Relaxed structures: IrCo4

In IrCo4, every Ir atom was replaced by Fe or Rh. Each began in the structure of IrCo4, and the atoms and the lattice relaxed within its symmetry.

IrCo4 (R-3m), spin-polarized, relaxed in PBEsol:
{"group": "R-3m", "cell": {"a": 2.558, "c": 30.27}, "sites": [["Co", "6c", 0, 0, 0.1992], ["Co", "6c", 0, 0, 0.4037], ["Ir", "3a", 0, 0, 0]]}

IrCo4 (R-3m), spin-polarized, relaxed in HSE06:
{"group": "R-3m", "cell": {"a": 2.631, "c": 31.241}, "sites": [["Co", "6c", 0, 0, 0.1989], ["Co", "6c", 0, 0, 0.402], ["Ir", "3a", 0, 0, 0]]}

FeCo4 (R-3m), spin-polarized, relaxed in r2SCAN:
{"group": "R-3m", "cell": {"a": 2.495, "c": 30.697}, "sites": [["Co", "6c", 0, 0, 0.1998], ["Co", "6c", 0, 0, 0.4015], ["Fe", "3a", 0, 0, 0]]}

FeCo4 (R-3m), spin-polarized, relaxed in HSE06:
{"group": "R-3m", "cell": {"a": 2.618, "c": 30.141}, "sites": [["Co", "6c", 0, 0, 0.2006], ["Co", "6c", 0, 0, 0.3988], ["Fe", "3a", 0, 0, 0]]}

RhCo4 (R-3m), spin-polarized, relaxed in HSE06:
{"group": "R-3m", "cell": {"a": 2.606, "c": 31.211}, "sites": [["Co", "6c", 0, 0, 0.1992], ["Co", "6c", 0, 0, 0.4017], ["Rh", "3a", 0, 0, 0]]}

FeCo4 (R-3m), held on the lattice of IrCo4, spin-polarized, relaxed in r2SCAN:
{"group": "R-3m", "cell": {"a": 2.585, "c": 30.758}, "sites": [["Co", "6c", 0, 0, 0.1998], ["Co", "6c", 0, 0, 0.4013], ["Fe", "3a", 0, 0, 0]]}

FeCo4 (R-3m), held on the lattice of IrCo4, spin-polarized, relaxed in PBEsol:
{"group": "R-3m", "cell": {"a": 2.558, "c": 30.27}, "sites": [["Co", "6c", 0, 0, 0.2], ["Co", "6c", 0, 0, 0.4011], ["Fe", "3a", 0, 0, 0]]}

FeCo4 (R-3m), held on the lattice of IrCo4, spin-polarized, relaxed in HSE06:
{"group": "R-3m", "cell": {"a": 2.63, "c": 31.248}, "sites": [["Co", "6c", 0, 0, 0.2004], ["Co", "6c", 0, 0, 0.3985], ["Fe", "3a", 0, 0, 0]]}
